Orthorhombic Ta5Sb from first principles

Ta5Sb was built from Zr5Bi (Cmmm) by replacing Zr by Ta, then replacing Bi by Sb, then relaxing it anew from a structure of space group Cmmm.

The geometry is from r2SCAN (our DFT code, 500 eV cutoff) under symmetry constraints. Single-point runs followed with the hybrid HSE06 (our DFT code) and the hybrid HISS+SOC (our DFT code). Values from PBEsol (our DFT code) follow a separate relaxation.

Computing times, on virtual CPUs of a shared AMD EPYC server
Method | k-points | One run
r2SCAN (our DFT code) | 9×9×9 | 71 s on 1 CPU
r2SCAN (VASP) | 9×9×9 | not given
PBEsol (our DFT code) | 9×9×9 | 46 s on 1 CPU
SCAN (GPAW) | 9×9×9 | not given
MS-B86bl (VASP) | 9×9×9 | not given
HSE06 (our DFT code) | 7×7×7 | 72 s on 4 CPUs
HISS+SOC (our DFT code) | 7×7×7 | 3.2 min on 16 CPUs
One run is the wall time to compute the 6-atom cell from scratch, at fixed geometry with those k-points, plus any analysis of its bands, orbitals and charges, which differs between methods.

The cell's proportions changed by 28% as it relaxed. HSE06 tends to make a metal's bands too wide and its moments too large, so a GGA is often nearer to measurement. HISS+SOC tends to make a metal's bands too wide and its moments too large, so a GGA is often nearer to measurement. HISS is a doubly range-separated hybrid on PBE, with exact exchange only at middle range. The density of states is a broadened average over interpolated bands, and can be 20% or more from the value at the Fermi level itself.

The crystal is orthorhombic (Cmmm). Its primitive cell in POSCAR format:
Ta5Sb
1.0
2.2925 -6.8034 0
2.2925 6.8034 0
0 0 3.5384
Ta Sb
5 1
Direct
0 0 0
0.6714 0.3286 0
0.3286 0.6714 0
0.8372 0.1628 0.5
0.1628 0.8372 0.5
0.5 0.5 0.5

At 0 K, PBEsol finds it unstable against strain.

Property | Method and value
Formation energy (eV/atom) | r2SCAN gives −0.060, PBEsol gives −0.046
Volume per atom (Å³) | r2SCAN gives 18.40, PBEsol gives 18.05
Density of states at E_F (states/eV per atom) | r2SCAN gives 0.66, HSE06 gives 0.52, PBEsol gives 0.75, HISS+SOC gives 0.55
Highest phonon at Γ (cm⁻¹) | PBEsol gives 202

It has no band gap in r2SCAN, and the states at the Fermi level are mainly Ta d. It has none in HSE06 or HISS+SOC either.